Magnetic moments of InCoO2 (P41212)

The starting structure is that of NaFeO2 (P212121), with Fe replaced by Co, and Na replaced by In.

VASP relaxed the atoms and the lattice in PBE+U, with PBE PAW potentials (O, Co, In_d), a 520 eV cutoff, Gaussian smearing of 0.05 eV, U = 3.32 eV on Co d and 4×4×3 k-points along the computed cell's own vectors. r2SCAN was run once at that geometry, with no U, from the same starting spins. The spins are collinear and spin–orbit coupling is left out, so no moment has an orbital part. An atom's moment is the part within a sphere round it, so the atoms' moments needn't add up to the cell's. In a test, such moments on V to Ni lay typically 0.2 to 0.4 μB from measured ordered moments. In a test, a search of spin orders like the one below ended with antiparallel spins for three in four known antiferromagnets, and with parallel ones for seven in eight ferromagnets.

Computing times, on virtual CPUs of a shared Intel Xeon server
Method | k-points | Work | Runs | Total CPU time
PBE+U (VASP) | 4×4×3 | 1 cell of 16 atoms, relaxed | 14 | 3.5 h
r2SCAN (VASP) | 4×4×3 | 1 cell of 16 atoms, fixed geometry | 1 | 23 min
A total includes any relaxation, mostly from another method's geometry, and further runs for band edges, spin states, other properties or references, whose cells and meshes can differ.

A machine-learned potential finds that the relaxed structure, once disturbed, distorts and gains about 78 meV per atom or more. In a metal, r2SCAN tends to overstate moments. The PBE+U formation energy is against the pure elements, each relaxed by the same method but with no U on Co. It includes the fitted corrections of Wang et al. (2021) that the Materials Project uses: −0.687 eV for each O and −1.638 eV for each Co. In a test on known compounds, such values lay typically 0.05 eV per atom from measured enthalpies, and over 0.18 in one case of ten. It doesn't show whether the crystal is stable against other compounds.

The crystal is tetragonal (P41212). Its 16-atom cell in extended XYZ format, in Å:
16
Lattice="5.8879 0 0 0 5.8879 0 0 0 7.1209" pbc="T T T"
O 2.416 1.818 0.722
O 0.528 4.07 4.282
O 0.346 3.888 1.058
O 3.29 4.944 6.063
O 5.542 0.944 2.502
O 2.598 2 4.619
O 5.36 1.126 6.399
O 3.472 4.762 2.839
Co 3.324 1.092 6.231
Co 2.564 4.035 4.451
Co 0.38 1.852 0.89
Co 5.507 4.796 2.67
In 0.364 1.836 4.451
In 3.308 1.108 2.67
In 5.524 4.78 6.231
In 2.58 4.052 0.89

Spin moments in μB, in the same order of atoms:
PBE+U: 0.00 0.00 0.00 0.00 0.00 0.00 0.00 0.00 2.64 −2.64 −2.64 2.64 0.01 −0.01 −0.01 0.01
r2SCAN: 0.00 0.00 0.00 0.00 0.00 0.00 0.00 0.00 2.56 −2.56 −2.56 2.56 0.02 −0.02 −0.02 0.02

Property | Method and value
Net spin moment of the 16-atom cell | PBE+U gives 0.00 μB, r2SCAN gives 0.00 μB
Formation energy | PBE+U gives −1.280 eV/atom
Volume | PBE+U gives 15.43 Å³ per atom

In PBE+U the state given has antiparallel spins that cancel, and no gap or one of under 0.1 eV. Its spins started with sizes of 4 μB on Co. The crystal was first relaxed from a start with parallel spins, and two other patterns of signs were then tried at that geometry. The lower lay 39 meV per atom of Co below the first state, so it was relaxed in its turn and is the one given. The first had parallel spins, with a net moment of 11.87 μB for this cell. An order that wasn't tried may lie lower. The relaxation kept the symmetry of the atoms and their starting spins. Any distortions of under 0.02 Å were then averaged out. The crystal started in the space group P212121 and ended in P41212. That change may belong to this one state at 0 K, and need not be seen in a sample.